Crystal record: Ca5Cr5O14 (P-3m1)

The starting structure is that of Ba5V5O14 (P-3m1), with V replaced by Cr, and Ba replaced by Ca.

VASP relaxed the atoms and the lattice in PBE+U, with PBE PAW potentials (O, Ca_pv, Cr_pv), a 520 eV cutoff, Gaussian smearing of 0.05 eV, U = 3.7 eV on Cr d and 5×5×2 k-points along the computed cell's own vectors. r2SCAN was run once at that geometry, with no U, from the same starting spins. Its potential for Cr has the 3p shell in the core. The spins are collinear and spin–orbit coupling is left out, so no moment has an orbital part. An atom's moment is the part within a sphere round it, so the atoms' moments needn't add up to the cell's. In a test, such moments on V to Ni lay typically 0.2 to 0.4 μB from measured ordered moments. In a test, a search of spin orders like the one below ended with antiparallel spins for three in four known antiferromagnets, and with parallel ones for seven in eight ferromagnets.

Computing times, on virtual CPUs of a shared Intel Xeon server
Method | k-points | Work | Runs | Total CPU time
PBE+U (VASP) | 5×5×2 | 1 cell of 24 atoms, relaxed | 9 | 3.8 h
r2SCAN (VASP) | 5×5×2 | 1 cell of 24 atoms, fixed geometry | 1 | 56 min
A total includes any relaxation, mostly from another method's geometry, and further runs for band edges, spin states, other properties or references, whose cells and meshes can differ.

A machine-learned potential finds that the relaxed structure, once disturbed, distorts and gains about 48 meV per atom or more. In a metal, r2SCAN tends to overstate moments. The PBE+U formation energy is against the pure elements, each relaxed by the same method but with no U on Cr. It includes the fitted corrections of Wang et al. (2021) that the Materials Project uses: −0.687 eV for each O and −1.999 eV for each Cr. In a test on known compounds, such values lay typically 0.05 eV per atom from measured enthalpies, and over 0.18 in one case of ten. It doesn't show whether the crystal is stable against other compounds.

Property | Method and value
Net spin moment of the 24-atom cell | PBE+U gives 0.00 μB, r2SCAN gives 0.00 μB
Formation energy | PBE+U gives −2.610 eV/atom
Volume | PBE+U gives 12.66 Å³ per atom

In PBE+U the state given has antiparallel spins that cancel, and no gap or one of under 0.1 eV. Its spins started with sizes of 4 μB on Cr. The crystal was first relaxed from a start with parallel spins, and two other patterns of signs were then tried at that geometry. The lower lay 67 meV per atom of Cr below the first state, so it was relaxed in its turn and is the one given. The first had parallel spins, with a net moment of 12.00 μB for this cell. An order that wasn't tried may lie lower. The relaxation kept the symmetry of the atoms and their starting spins. Any distortions of under 0.02 Å were then averaged out.

The crystal is trigonal (P-3m1). Its 24-atom cell in fractional coordinates:
a, b, c = 5.571, 5.571, 11.31 Å; α, β, γ = 90°, 90°, 120°
O 0.8381 0.1619 0.8909
O 0.8381 0.6761 0.8909
O 0.3239 0.1619 0.8909
O 0.6761 0.8381 0.1091
O 0.1619 0.3239 0.1091
O 0.1619 0.8381 0.1091
O 0.8378 0.1622 0.331
O 0.8378 0.6756 0.331
O 0.3244 0.1622 0.331
O 0.6756 0.8378 0.669
O 0.3333 0.6667 0.4622
O 0.6667 0.3333 0.5378
O 0.1622 0.3244 0.669
O 0.1622 0.8378 0.669
Ca 0.6667 0.3333 0.0446
Ca 0.3333 0.6667 0.9554
Ca 0.6667 0.3333 0.7438
Ca 0.3333 0.6667 0.2562
Ca 0 0 0.5
Cr 0 0 0
Cr 0.6667 0.3333 0.388
Cr 0.3333 0.6667 0.612
Cr 0 0 0.7797
Cr 0 0 0.2203

Spin moments in μB, in the same order of atoms:
PBE+U: 0.00 0.00 0.00 0.00 0.00 0.00 −0.03 −0.03 −0.03 −0.03 −0.07 −0.07 −0.03 −0.03 0.01 0.01 −0.01 −0.01 0.01 2.79 1.62 1.62 −2.83 −2.83
r2SCAN: 0.00 0.00 0.00 0.00 0.00 0.00 0.00 0.00 0.00 0.00 −0.03 −0.03 0.00 0.00 0.01 0.01 0.00 0.00 0.01 2.65 1.39 1.39 −2.70 −2.70